Relaxed structures: GaSb

In GaSb, one Ga atom in 16 was replaced by Zn or Pb. All runs used one cell of 32 atoms, in which the atoms and the lattice relaxed.

Pb substituting for Ga in GaSb (F-43m), 1 in 16, relaxed in PBE (VASP):
{"group": "I-43m", "cell": {"a": 12.541}, "sites": [["Ga", "6b", 0, 0, 0.5], ["Ga", "24g", 0.0009, 0.2531, 0.7469], ["Pb", "2a", 0, 0, 0], ["Sb", "8c", 0.136, 0.136, 0.136], ["Sb", "24g", 0.1236, 0.1236, 0.625]]}
